Computed properties of NaNbO2 (P-3m1)

NaNbO2 was modelled from NaNbO2 (P63/mmc) by rearranging the Na and Nb atoms into a pattern of space group P-3m1.

Method
We optimised the atoms and lattice with plane-wave PBE in VASP, keeping the symmetry. For comparison we relaxed it with the machine-learned potential SevenNet-0.

Computing times, on virtual CPUs of a shared server
Method | k-points | One run
PBE (VASP) | 12×12×1 | 4 min on 2 CPUs
SevenNet-0 | n/a | under 1 s on 1 CPU
One run is the wall time to compute the 16-atom cell from scratch, at fixed geometry with those k-points, plus any analysis of its bands, orbitals and charges, which differs between methods.

A machine-learned potential finds that this structure, once disturbed, distorts and gains at least 86 meV per atom. The density of states is a broadened average over interpolated bands, and can be 20% or more from the value at the Fermi level itself.

Structure
The crystal is trigonal (P-3m1). Its primitive cell in extended XYZ format, in Å:
16
Lattice="2.9935 0 0 -1.4968 2.5925 0 0 0 24.4142" pbc="T T T"
O 0 1.728 4.856
O 0 1.728 16.68
O 1.497 0.864 10.694
O 1.497 0.864 22.577
O 0 1.728 1.513
O 0 1.728 14.044
O 1.497 0.864 7.351
O 1.497 0.864 19.942
Na 0 0 0.157
Na 0 0 12.05
Na 0 1.728 9.299
Na 1.497 0.864 2.909
Nb 0 0 6.104
Nb 0 0 18.311
Nb 0 1.728 21.341
Nb 1.497 0.864 15.281

Properties
Formation energy (eV/atom): PBE gives −1.681, SevenNet-0 gives −1.680
Volume per atom (Å³): PBE gives 11.84, SevenNet-0 gives 12.59
Density of states within 0.4 eV of E_F (states/eV per atom): PBE gives 0.48

It has no band gap in PBE, and the states at the Fermi level are mainly O p and Nb d.

Stability
At 0 K, SevenNet-0 finds it unstable, with imaginary vibration at the zone centre (down to 49i cm⁻¹). In PBE another ordering, of space group P63/mmc, lies 576 meV/atom lower.